Relaxed structures: ZrSi

The amount of Al in strained ZrSi was varied, by putting it in place of one Si atom in cells of 32, 16 and 8 atoms. In each cell the atoms and the lattice normal to the strained plane relaxed.

ZrSi (Pnma), under -1.6% of biaxial strain in the (001) plane, relaxed in PBEsol (GPAW):
{"group": "Pnma", "cell": {"a": 6.837, "b": 3.715, "c": 5.317}, "sites": [["Si", "4c", 0.0434, 0.25, 0.6371], ["Zr", "4c", 0.1735, 0.25, 0.1238]]}

ZrSi (Pnma), under -1.6% of biaxial strain in the (001) plane, relaxed in SCAN (VASP):
{"group": "Pnma", "cell": {"a": 6.837, "b": 3.715, "c": 5.368}, "sites": [["Si", "4c", 0.0437, 0.25, 0.6348], ["Zr", "4c", 0.1722, 0.25, 0.1224]]}

Al substituting for Si in ZrSi (Pnma), under -1.6% of biaxial strain in the (001) plane, 6.25% Al, relaxed in PBEsol (GPAW):
32
Lattice="6.8385 0 -5.345 -6.8358 0 -5.3416 0.0013 7.4292 -5.3433" pbc="T T T"
Al -0.299 6.501 -12.605
Si -3.688 6.501 -11.426
Si 3.101 6.501 -11.435
Zr 1.202 4.614 -11.327
Zr 5.652 6.501 -10.053
Zr -1.182 2.79 -10.03
Si -3.123 4.637 -9.957
Si 3.719 4.647 -9.965
Zr -1.2 6.501 -9.976
Si 0.292 0.929 -8.745
Zr -4.598 2.783 -8.675
Zr 2.239 2.789 -8.676
Si -6.545 4.643 -8.743
Si 0.298 4.642 -8.739
Zr -4.584 6.501 -8.695
Zr 2.24 6.501 -8.677
Zr 4.606 0.924 -7.355
Zr -2.259 0.963 -7.365
Zr -2.231 4.648 -7.354
Zr 4.578 4.609 -7.366
Si -0.29 2.786 -7.284
Si 6.547 2.786 -7.286
Si -0.282 6.501 -7.278
Si -3.711 2.789 -6.076
Si 3.126 2.783 -6.078
Zr -5.644 0.927 -6.005
Zr 1.201 0.958 -5.983
Zr 1.193 4.645 -6.007
Zr -1.183 2.782 -4.687
Si -3.124 0.935 -4.614
Si 3.717 0.925 -4.621
Si 0.297 0.93 -3.395

Al substituting for Si in ZrSi (Pnma), under -1.6% of biaxial strain in the (001) plane, 12.5% Al, relaxed in PBEsol (GPAW):
16
Lattice="-0.0013 -3.7146 5.3668 -0.0013 3.7146 5.3668 -6.8371 0 0.0017" pbc="T T T"
Zr -4.577 -0.929 2.007
Si -6.545 0.925 1.962
Zr -2.263 0.958 3.336
Al -0.301 -0.929 3.438
Si -3.715 -0.929 4.615
Si -3.716 2.786 4.63
Zr -5.634 -2.805 4.722
Zr -5.634 0.948 4.722
Zr -1.189 2.786 6.005
Si -3.124 -2.783 6.089
Zr -1.196 -0.929 6.072
Si -3.124 0.925 6.089
Si -6.547 0.932 7.329
Zr -4.602 -0.929 7.382
Zr -2.264 0.899 8.703
Si -0.284 -0.929 8.783

Al substituting for Si in ZrSi (Pnma), under -1.6% of biaxial strain in the (001) plane, 25% Al, relaxed in PBEsol (GPAW):
8
Lattice="0 -3.7146 0 0.0012 0 5.4175 -6.8371 0 -0.0015" pbc="T T T"
Si -3.127 -2.786 0.71
Zr -1.197 -0.929 0.69
Si -6.548 -2.786 1.983
Zr -4.577 -0.929 2.015
Zr -2.29 -2.786 3.354
Al -0.284 -0.929 3.47
Si -3.71 -0.929 4.657
Zr -5.612 -2.786 4.785

Al substituting for Si in ZrSi (Pnma), under -1.6% of biaxial strain in the (001) plane, 25% Al, relaxed in SCAN (VASP):
8
Lattice="0 -3.7146 0 0.0009 0 5.467 -6.8371 0 -0.0012" pbc="T T T"
Si -3.126 -2.786 0.705
Zr -1.188 -0.929 0.69
Si -6.55 -2.786 2.015
Zr -4.572 -0.929 2.038
Zr -2.294 -2.786 3.382
Al -0.284 -0.929 3.491
Si -3.711 -0.929 4.708
Zr -5.62 -2.786 4.834
